Relaxed structures: CsTlF2

Films of CsTlF2 with (001) faces were cut to different thicknesses. Each has the bulk's composition, and bare surfaces. Indices refer to the conventional cell of the ordered crystal (C2/m). The in-plane lattice was held at the bulk's, and all atoms relaxed.

CsTlF2 (C2/m), relaxed in HSE06 (VASP):
{"group": "C2/m", "cell": {"a": 13.414, "b": 5.626, "c": 6.277, "beta": 117.1}, "sites": [["Cs", "4i", 0.1158, 0, 0.3662], ["F", "4i", 0.1496, 0.5, 0.5302], ["F", "4i", 0.1505, 0, 0.8929], ["Tl", "4i", 0.1386, 0.5, 0.8956]]}

CsTlF2 (C2/m), relaxed in PBEsol (VASP):
{"group": "C2/m", "cell": {"a": 12.926, "b": 5.531, "c": 6.102, "beta": 117.5}, "sites": [["Cs", "4i", 0.1167, 0, 0.3654], ["F", "4i", 0.139, 0.5, 0.5164], ["F", "4i", 0.1488, 0, 0.8936], ["Tl", "4i", 0.1318, 0.5, 0.8956]]}

CsTlF2 (C2/m), relaxed in r2SCAN (VASP):
{"group": "C2/m", "cell": {"a": 13.101, "b": 5.558, "c": 6.176, "beta": 118.04}, "sites": [["Cs", "4i", 0.1163, 0, 0.3662], ["F", "4i", 0.1408, 0.5, 0.5279], ["F", "4i", 0.1502, 0, 0.8945], ["Tl", "4i", 0.1331, 0.5, 0.901]]}

The (001) surface of CsTlF2 (C2/m), 5.4 Å film, relaxed in HSE06 (VASP):
8
Lattice="7.2746 0.0594 0 -2.2169 5.1697 0 0 0 17.2538" pbc="T T F"
Tl 0.726 3.371 6.734
F 1.923 0.825 7.007
Cs 4.509 4.994 7.826
F 6.117 2.623 8.254
F 1.633 3.761 9
Cs 3.241 1.39 9.428
F 0.77 0.33 10.247
Tl -0.25 2.953 10.52

The (001) surface of CsTlF2 (C2/m), 5.4 Å film, relaxed in PBEsol (VASP):
8
Lattice="7.0335 0.0079 0 -2.1793 5.082 0 0 0 17.2538" pbc="T T F"
Tl 0.729 3.321 6.781
F 1.92 0.823 7.055
Cs 4.299 4.852 7.756
F 5.869 2.517 8.204
F 1.581 3.686 9.049
Cs 3.151 1.351 9.497
F 0.676 0.29 10.199
Tl -0.312 2.874 10.473

The (001) surface of CsTlF2 (C2/m), 5.4 Å film, relaxed in r2SCAN (VASP):
8
Lattice="7.1165 0.0291 0 -2.1898 5.1064 0 0 0 17.2538" pbc="T T F"
Tl 0.723 3.333 6.763
F 1.948 0.836 7.071
Cs 4.348 4.887 7.724
F 5.968 2.559 8.238
F 1.589 3.704 9.016
Cs 3.209 1.376 9.53
F 0.681 0.292 10.182
Tl -0.283 2.901 10.491

The (001) surface of CsTlF2 (C2/m), 10.8 Å film, relaxed in HSE06 (VASP):
16
Lattice="7.2746 0.0594 0 -2.2169 5.1697 0 0 0 22.6596" pbc="T T F"
Tl 0.529 3.287 6.616
F 1.775 0.761 6.905
Cs 4.434 4.962 7.832
F 5.991 2.569 8.47
F 1.822 3.842 8.522
Cs 3.125 1.34 9.289
Tl -0.354 2.908 10.692
F 0.511 0.219 10.762
F 4.875 2.09 11.898
Tl 3.523 4.571 11.967
Cs 2.261 0.969 13.37
F 1.346 3.637 14.138
F 4.452 4.969 14.19
Cs 6.009 2.577 14.828
F 3.611 1.548 15.755
Tl 2.639 4.192 16.044

The (001) surface of CsTlF2 (C2/m), 10.8 Å film, relaxed in PBEsol (VASP):
16
Lattice="7.0335 0.0079 0 -2.1793 5.082 0 0 0 22.6596" pbc="T T F"
Tl 0.532 3.236 6.748
F 1.791 0.768 6.987
Cs 4.257 4.834 7.874
F 5.796 2.486 8.487
F 1.705 3.739 8.753
Cs 3.063 1.314 9.394
F 0.513 0.22 10.685
Tl -0.303 2.878 10.714
Tl 3.315 4.43 11.946
F 4.678 2.006 11.975
Cs 2.128 0.913 13.266
F 1.307 3.569 13.906
F 4.249 4.831 14.173
Cs 5.788 2.482 14.786
F 3.401 1.458 15.673
Tl 2.48 4.072 15.911

The (001) surface of CsTlF2 (C2/m), 10.8 Å film, relaxed in r2SCAN (VASP):
16
Lattice="7.1165 0.0291 0 -2.1898 5.1064 0 0 0 22.6596" pbc="T T F"
Tl 0.484 3.23 6.701
F 1.772 0.76 6.977
Cs 4.278 4.857 7.86
F 5.865 2.515 8.516
F 1.681 3.743 8.677
Cs 3.081 1.321 9.386
F 0.501 0.215 10.702
Tl -0.299 2.894 10.724
Tl 3.369 4.467 11.936
F 4.759 2.041 11.958
Cs 2.178 0.934 13.274
F 1.389 3.618 13.983
F 4.321 4.876 14.144
Cs 5.908 2.534 14.8
F 3.487 1.496 15.682
Tl 2.586 4.132 15.958

The (001) surface of CsTlF2 (C2/m), 16.2 Å film, relaxed in HSE06 (VASP):
24
Lattice="7.2746 0.0594 0 -2.2169 5.1697 0 0 0 28.0654" pbc="T T F"
Tl 0.546 3.294 6.541
F 1.791 0.768 6.827
Cs 4.447 4.967 7.728
F 6.008 2.577 8.386
F 1.838 3.848 8.445
Cs 3.151 1.351 9.208
F 0.556 0.238 10.65
Tl -0.332 2.918 10.61
F 4.88 2.093 11.825
Tl 3.599 4.603 11.845
Cs 2.263 0.97 13.298
F 4.703 5.077 13.884
F 1.158 3.557 14.182
Cs 5.816 2.494 14.768
F 3.198 1.371 16.24
Tl 2.263 4.031 16.221
F 0.248 3.166 17.416
Tl 1.135 0.487 17.456
Cs 4.927 2.113 18.857
F 4.024 4.786 19.62
F 2.07 0.888 19.68
Cs 1.414 3.667 20.337
F -0.988 2.637 21.239
Tl 0.258 0.11 21.524

The (001) surface of CsTlF2 (C2/m), 16.2 Å film, relaxed in PBEsol (VASP):
24
Lattice="7.0335 0.0079 0 -2.1793 5.082 0 0 0 28.0654" pbc="T T F"
Tl 0.538 3.239 6.716
F 1.802 0.773 6.955
Cs 4.277 4.842 7.856
F 5.821 2.496 8.484
F 1.723 3.747 8.705
Cs 3.081 1.321 9.365
F 0.548 0.235 10.692
Tl -0.269 2.893 10.705
F 4.689 2.011 11.906
Tl 3.381 4.458 11.894
Cs 2.173 0.932 13.294
F 4.449 4.916 13.951
F 1.159 3.505 14.114
Cs 5.614 2.407 14.771
F 3.098 1.329 16.159
Tl 2.227 3.963 16.171
Tl 1.023 0.439 17.36
F 0.206 3.096 17.374
Cs 4.706 2.018 18.701
F 3.885 4.674 19.361
F 1.966 0.843 19.581
Cs 1.331 3.579 20.21
F -1.049 2.559 21.11
Tl 0.216 0.093 21.349

The (001) surface of CsTlF2 (C2/m), 16.2 Å film, relaxed in r2SCAN (VASP):
24
Lattice="7.1165 0.0291 0 -2.1898 5.1064 0 0 0 28.0654" pbc="T T F"
Tl 0.486 3.231 6.654
F 1.78 0.763 6.929
Cs 4.287 4.861 7.808
F 5.884 2.523 8.488
F 1.691 3.748 8.618
Cs 3.088 1.324 9.343
F 0.52 0.223 10.672
Tl -0.279 2.903 10.695
Tl 3.423 4.491 11.849
F 4.755 2.039 11.876
Cs 2.203 0.945 13.296
F 4.508 4.956 13.888
F 1.192 3.534 14.177
Cs 5.686 2.438 14.769
F 3.134 1.344 16.189
Tl 2.276 3.999 16.217
Tl 1.051 0.451 17.37
F 0.253 3.131 17.393
Cs 4.801 2.059 18.723
F 4.009 4.742 19.447
F 2.005 0.86 19.578
Cs 1.412 3.628 20.258
F -1.007 2.591 21.137
Tl 0.286 0.123 21.411
